Relaxed structures: In2Ga3AlN6

In In2Ga3AlN6, every Al atom was replaced by B, Sc, As or Y. Each began in the structure of In2Ga3AlN6, and the atoms and the lattice relaxed within its symmetry.

In2Ga3AlN6 (P3m1), relaxed in PBEsol (VASP):
{"group": "P3m1", "cell": {"a": 3.281, "c": 16.142}, "sites": [["Al", "1a", 0, 0, 0.3325], ["Ga", "1c", "2/3", "1/3", 0.1772], ["Ga", "1c", "2/3", "1/3", 0.4873], ["Ga", "1c", "2/3", "1/3", 0.8324], ["In", "1a", 0, 0, 0.0045], ["In", "1a", 0, 0, 0.6596], ["N", "1a", 0, 0, 0.2155], ["N", "1a", 0, 0, 0.525], ["N", "1a", 0, 0, 0.8699], ["N", "1c", "2/3", "1/3", 0.0581], ["N", "1c", "2/3", "1/3", 0.3665], ["N", "1c", "2/3", "1/3", 0.7132]]}

In2Ga3ScN6 (P3m1), held on the lattice of In2Ga3AlN6, relaxed in PBEsol (VASP):
{"group": "P3m1", "cell": {"a": 3.281, "c": 16.142}, "sites": [["Ga", "1c", "2/3", "1/3", 0.1696], ["Ga", "1c", "2/3", "1/3", 0.4948], ["Ga", "1c", "2/3", "1/3", 0.8324], ["In", "1a", 0, 0, 0.0006], ["In", "1a", 0, 0, 0.6631], ["N", "1a", 0, 0, 0.2057], ["N", "1a", 0, 0, 0.5303], ["N", "1a", 0, 0, 0.8677], ["N", "1c", "2/3", "1/3", 0.0517], ["N", "1c", "2/3", "1/3", 0.377], ["N", "1c", "2/3", "1/3", 0.7145], ["Sc", "1a", 0, 0, 0.3342]]}
